Computed properties of SrPS4 (P-1)

The starting structure is a calculated one from the Alexandria database (agm002233561).

Structure relaxed by PBEsol in the program GPAW. Also run on that structure: the hybrid HSE06 (VASP) and MS-PBEl (VASP). Relaxed separately: the machine-learned potential PET-OMat-S.

Computing times, on virtual CPUs of a shared Intel Xeon server
Method | k-points | One run
PBEsol (GPAW) | 4×4×3 | 3.9 min on 2 CPUs
MS-PBEl (VASP) | 4×4×3 | not given
r2SCAN (GPAW) | 4×4×3 | 11 min on 8 CPUs
DSH (VASP) | 2×2×2 | not given
HSE06 (VASP) | 3×3×2 | not given
PET-OMat-S | n/a | under 1 s on 1 CPU
One run is the wall time to compute the 12-atom cell from scratch, at fixed geometry with those k-points, plus any analysis of its bands, orbitals and charges, which differs between methods. One run of DSH (VASP) leaves out the run for its permittivity. Semilocal runs correct the energies, forces and stresses of HSE06 (VASP) for a coarse k-mesh, and a single run's time leaves them out.

The formation energy's elemental references include orthorhombic P and the S8 molecule. MS-PBEl is a meta-GGA “made simple”, meant for molecules on metals. MS-PBEl typically makes a semiconductor's gap 0.7 eV too narrow. The HSE06 k-mesh is coarse, which can put its gap about 0.05 eV off.

The crystal is triclinic (P-1). Its primitive cell in POSCAR format:
SrPS4
1.0
6.1054 -0.0269 0.0304
2.8309 6.3893 0.0228
0.4689 1.0011 7.462
P S Sr
2 8 2
Direct
0.2089 0.2175 0.7542
0.7911 0.7825 0.2458
0.0878 0.6782 0.0942
0.9122 0.3218 0.9058
0.2556 0.9549 0.6446
0.7444 0.0451 0.3554
0.2838 0.4386 0.5864
0.7162 0.5614 0.4136
0.4845 0.8669 0.0791
0.5155 0.1331 0.9209
0.1723 0.2383 0.2795
0.8277 0.7617 0.7205

P has 4 S at 2.01 to 2.15 Å.

Property | Method and value
Band gap (eV) | PBEsol gives 1.87, HSE06 gives 2.99, MS-PBEl gives 2.38
Formation energy (eV/atom) | PBEsol gives −0.934, PET-OMat-S gives −0.906
Volume per atom (Å³) | PBEsol gives 24.29, PET-OMat-S gives 26.44
Bulk modulus (GPa) | PET-OMat-S gives 16
Harmonic-mean electron mass (m_e) | PBEsol gives 1.634
Harmonic-mean hole mass (m_e) | PBEsol gives 0.76, HSE06 gives 0.74, MS-PBEl gives 0.82

In PBEsol the gap is indirect; the valence edge is mainly S p; the conduction edge is mainly S p.

At 0 K, PET-OMat-S finds no imaginary vibration in a supercell of 24 atoms.